Relaxed structures: Rb2FCl

In Rb2FCl, a fraction x of the Rb atoms was replaced by K. Every composition used one cell of 8 atoms with 4 of these sites, and the atoms and the lattice relaxed.

K3RbF2Cl2 (Pm), relaxed in PBE (GPAW):
{"group": "Pm", "cell": {"a": 6.01, "b": 5.959, "c": 6.535, "beta": 90.06}, "sites": [["Cl", "1a", 0.751, 0, 0.7436], ["Cl", "1b", 0.2482, 0.5, 0.7322], ["F", "1a", 0.2517, 0, 0.2029], ["F", "1b", 0.7184, 0.5, 0.2008], ["K", "1a", 0.2512, 0, 0.8112], ["K", "1b", 0.2775, 0.5, 0.2475], ["K", "1b", 0.7489, 0.5, 0.8098], ["Rb", "1a", 0.7531, 0, 0.2519]]}

K2FCl (Pma2), unstable to distortion according to a learned potential, relaxed in PBE (GPAW):
{"group": "Pma2", "cell": {"a": 5.972, "b": 6.112, "c": 6.177}, "sites": [["Cl", "2c", 0.25, 0.7538, 0.2572], ["F", "2c", 0.25, 0.2864, 0.7855], ["K", "2c", 0.25, 0.252, 0.2056], ["K", "2c", 0.25, 0.7174, 0.7517]]}
